Relaxed structures: InGa5P3As3

In InGa5P3As3, one P atom in 6 (site 2 of 3) was replaced by Ge or Sn. All runs used one cell of 24 atoms, in which the atoms and the lattice relaxed.

InGa5P3As3 (Pm), relaxed in PBEsol (VASP):
{"group": "Pm", "cell": {"a": 5.612, "b": 3.966, "c": 11.942, "beta": 90.1}, "sites": [["As", "1a", 0.2445, 0, 0.005], ["As", "1a", 0.2834, 0, 0.6665], ["As", "1b", 0.7447, 0.5, 0.486], ["Ga", "1a", 0.493, 0, 0.487], ["Ga", "1a", 0.5063, 0, 0.1709], ["Ga", "1a", 0.5087, 0, 0.8415], ["Ga", "1b", 0.0077, 0.5, 0.3231], ["Ga", "1b", 0.9888, 0.5, 0.0063], ["In", "1b", 0.9916, 0.5, 0.6716], ["P", "1a", 0.2449, 0, 0.327], ["P", "1b", 0.7409, 0.5, 0.8473], ["P", "1b", 0.7455, 0.5, 0.1678]]}

Ge substituting for P (site 2 of 3) in InGa5P3As3 (Pm), 1 in 6, relaxed in PBEsol (VASP):
24
Lattice="-5.6269 3.9732 0.0026 5.6269 3.9732 -0.0026 0.0056 3.9732 -12.0191" pbc="T T T"
Ga 2.877 5.96 -10.167
P -1.439 7.943 -10.181
P 4.188 7.95 -10.183
Ga -2.758 5.96 -10.078
In -0.044 3.981 -8.062
As 1.623 5.96 -8.085
In -0.044 7.939 -8.062
As -4.019 5.96 -7.983
As -1.43 3.96 -5.853
Ga 2.742 5.96 -5.917
As -1.43 7.96 -5.853
Ga -2.842 5.96 -5.829
Ga 0.02 3.941 -3.868
P -4.254 5.96 -3.93
Ge 1.369 5.96 -3.949
Ga 0.02 7.978 -3.868
Ga -2.767 5.96 -2.07
P -1.432 3.961 -1.996
P 4.195 3.985 -1.999
Ga 2.828 5.96 -2.013
As 1.382 1.987 -0.092
Ga -0.058 3.977 -0.072
Ga 5.569 3.969 -0.074
As 1.387 5.96 -0.01

Sn substituting for P (site 2 of 3) in InGa5P3As3 (Pm), 1 in 6, relaxed in PBEsol (VASP):
24
Lattice="-5.6416 4.0147 -0.0001 5.6416 4.0147 0.0001 -0.0002 4.0147 -12.0953" pbc="T T T"
As 1.383 10.037 -12.03
Ga 2.903 6.022 -10.274
P -1.445 8.025 -10.24
P 4.197 8.034 -10.24
Ga -2.75 6.022 -10.105
As 1.603 6.022 -8.224
In -0.027 4.016 -8.123
In -0.027 8.028 -8.123
As -4.039 6.022 -8.021
Ga 2.781 6.022 -6.12
As -1.443 4.002 -5.913
Ga -2.853 6.022 -5.876
As -1.443 8.042 -5.913
P -4.255 6.022 -3.956
Sn 1.37 6.022 -3.989
Ga -0.057 3.876 -3.889
Ga -0.057 8.168 -3.889
Ga -2.776 6.022 -2.077
P -1.439 4.002 -1.973
P 4.203 4.028 -1.973
Ga 2.863 6.022 -1.888
As 1.385 2.007 -0.104
Ga -0.04 4.019 -0.053
Ga 5.601 4.01 -0.053
